Ni2OSI2 (Pmm2)

Ni2OSI2 was modelled from Ni2OSBr2 (Pmm2; itself made from CrSBr by substitution) by replacing Br by I.

Structure relaxed by rev-vdW-DF2 in the program VASP.

Computing times, on virtual CPUs of a shared server
Method | k-points | One run
rev-vdW-DF2 (VASP) | 11×8×5 | 77 s on 6 CPUs
revTPSS (VASP) | 11×8×5 | 3.6 min on 4 CPUs
One run is the wall time to compute the 6-atom cell from scratch, at fixed geometry with those k-points, plus any analysis of its bands, orbitals and charges, which differs between methods.

An atom moved by 1.2 Å as the cell relaxed, so its bonds may not be those that it was built with. The density of states is a broadened average over interpolated bands, and can be 20% or more from the value at the Fermi level itself. The properties listed below are for a state with no moment on Ni. The formation energy's elemental references include the I2 molecule and the S8 molecule.

Method | Formation energy (eV/atom) | Volume per atom (Å³) | Density of states at E_F (states/eV per atom)
rev-vdW-DF2 | −0.444 | 21.07 | 0.54

It has no band gap in rev-vdW-DF2, and the states at the Fermi level are mainly Ni d and I p. Local-orbital optB88-vdW in the program SIESTA disagrees on the formation energy, giving −0.642 eV/atom.

The crystal is orthorhombic (Pmm2). Its primitive cell in POSCAR format:
Ni2OSI2
1.0
3.5517 0 0
0 4.0142 0
0 0 8.8655
O S Ni I
1 1 2 2
Direct
0.5 0.5 0.9342
0 0 0.0935
0.5 0 0.9202
0 0.5 0.9801
0 0 0.7
0.5 0.5 0.372